Tetragonal Cr2Mn2C from first principles

This crystal was built from Cr2Fe2C (P4/mmm; itself made from Mn4N by substitution) by replacing Fe by Mn.

How was it computed?
VASP relaxed the cell in PBE, with PBE PAW potentials (C, Cr_pv, Mn_pv), a 520 eV cutoff, Gaussian smearing of 0.1 eV. A copy was also relaxed with the machine-learned potential PET-OMat-S.

Computing times, on virtual CPUs of a shared server
Method | k-points | One run
PBE (VASP) | 10×10×10 | 65 s on 2 CPUs
r2SCAN (VASP) | 10×10×10 | 7.7 min on 1 CPU
PET-OMat-S | n/a | under 1 s on 1 CPU
One run is the wall time to compute the 5-atom cell from scratch, at fixed geometry with those k-points, plus any analysis of its bands, orbitals and charges, which differs between methods.

A machine-learned potential finds that this structure, once disturbed, distorts and gains at least 48 meV per atom. The properties listed below are for a state with no moment on Cr or Mn. The formation energy's elemental references include diamond-cubic C and antiferromagnetic fcc Mn. The density of states is a broadened average over interpolated bands, and can be 20% or more from the value at the Fermi level itself.

What does the calculation predict?
Property | Method and value
Formation energy (eV/atom) | PBE gives 0.082, PET-OMat-S gives 0.059
Volume per atom (Å³) | PBE gives 10.52, PET-OMat-S gives 10.65
Bulk modulus (GPa) | PET-OMat-S gives 186
Density of states at E_F (states/eV per atom) | PBE gives 1.15

It has no band gap in PBE, and the states at the Fermi level are mainly Mn d and Cr d.

What is known of its stability?
At 0 K, PET-OMat-S finds it unstable, with imaginary vibration in a supercell of 40 atoms (down to 95i cm⁻¹). In PBE it is unstable against its elements.

Where are the atoms?
The crystal is tetragonal (P4/mmm). Its primitive cell in fractional coordinates:
a, b, c = 3.722, 3.722, 3.797 Å; α, β, γ = 90°, 90°, 90°
C 0.5 0.5 0.5
Cr 0 0 0
Cr 0.5 0.5 0
Mn 0.5 0 0.5
Mn 0 0.5 0.5